Crystal record: Pt2Pd2Sn (C2/m)

The starting structure is a calculated one from the Alexandria database (agm005831755).

How was it computed?
r2SCAN: meta-GGA DFT (our DFT code), gave the structure
HSE06: hybrid DFT (our DFT code), at the r2SCAN geometry
PBEsol: plane-wave DFT (our DFT code), relaxed for itself
PET-OMat-S: machine-learned potential, relaxed for itself

Computing times, on virtual CPUs of a shared Intel Xeon server
Method | k-points | One run
r2SCAN (our DFT code) | 12×12×9 | 2.2 min on 2 CPUs
r2SCAN (VASP) | 12×12×9 | not given
PBEsol (our DFT code) | 12×12×9 | 2.6 min on 1 CPU
TM (VASP) | 12×12×9 | not given
r2SCAN+SOC (our DFT code) | 12×12×9 | 3.2 min on 4 CPUs
HSE06 (our DFT code) | 11×11×9 | 87 s on 12 CPUs
PET-OMat-S | n/a | under 1 s on 1 CPU
One run is the wall time to compute the 5-atom cell from scratch, at fixed geometry with those k-points, plus any analysis of its bands, orbitals and charges, which differs between methods.

HSE06 tends to make a metal's bands too wide and its moments too large, so a GGA is often nearer to measurement. The density of states is a broadened average over interpolated bands, and can be 20% or more from the value at the Fermi level itself.

Where are the atoms?
The crystal is monoclinic (C2/m). Its primitive cell in POSCAR format:
Pt2Pd2Sn
1.0
4.4122 -2.0368 0.0103
4.4122 2.0368 0.0103
-4.3457 0 4.425
Pd Sn Pt
2 1 2
Direct
0.1956 0.1956 0.7965
0.8044 0.8044 0.2035
0 0 0
0.4009 0.4009 0.6006
0.5991 0.5991 0.3994

What is known of its stability?
At 0 K, PBEsol finds no imaginary vibration at the zone centre.

What does the calculation predict?
Formation energy (eV/atom): r2SCAN gives −0.342, PBEsol gives −0.347, PET-OMat-S gives −0.336
Volume per atom (Å³): r2SCAN gives 15.94, PBEsol gives 15.66, PET-OMat-S gives 16.35
Bulk modulus (GPa): PBEsol gives 212, PET-OMat-S gives 175
Density of states at E_F (states/eV per atom): r2SCAN gives 0.55, HSE06 gives 0.40, PBEsol gives 0.60
Shear modulus (GPa): PBEsol gives 41, PET-OMat-S gives 30
Debye temperature from elasticity (K): PBEsol gives 222, PET-OMat-S gives 190
Highest phonon at Γ (cm⁻¹): PBEsol gives 189, PET-OMat-S gives 178

It has no band gap in r2SCAN, and the states at the Fermi level are mainly Pt d and Pd d. It has none in HSE06 either.